Crystal record: Pd3Bi2AlBr2 (I-4m2)

Pd3Bi2AlBr2 was derived from Pd3In2AlI2 (I-4m2; itself made from Pd5AlI2 by substitution) by replacing In by Bi, then replacing I by Br.

PBE+D3(BJ): plane-wave DFT (VASP), gave the structure

Computing times, on virtual CPUs of a shared server
Method | k-points | Work | Runs | Total CPU time
PBE+D3(BJ) (VASP) | 10×10×10 | 4 cells of 8 atoms, relaxed | 22 | 79 min
rSCAN (VASP) | 10×10×10 | 2 cells of 8 atoms, fixed geometry | 10 | 58 min
This crystal was computed as one of a series. A total includes any relaxation, mostly from another method's geometry, and further runs for band edges, spin states, other properties or references, whose cells and meshes can differ.

A machine-learned potential finds that this structure, once disturbed, distorts and gains at least 79 meV per atom. The formation energy's elemental references include the Br2 molecule. The density of states is a broadened average over interpolated bands, and can be 20% or more from the value at the Fermi level itself.

The crystal is tetragonal (I-4m2). Its primitive cell in POSCAR format:
Pd3Bi2AlBr2
1.0
0 -3.6535 0
-3.6535 0 0
1.8267 -1.8267 -13.6925
Al Pd Bi Br
1 3 2 2
Direct
0.5 0.5 0
0.572 0.928 0.856
0.928 0.572 0.144
0 0 0
0.1183 0.3817 0.7635
0.3817 0.1183 0.2365
0.2012 0.7988 0.5976
0.7988 0.2012 0.4024

Method | Formation energy (eV/atom) | Volume per atom (Å³) | Density of states at E_F (states/eV per atom)
PBE+D3(BJ) | −0.461 | 22.85 | 0.32

It has no band gap in PBE+D3(BJ).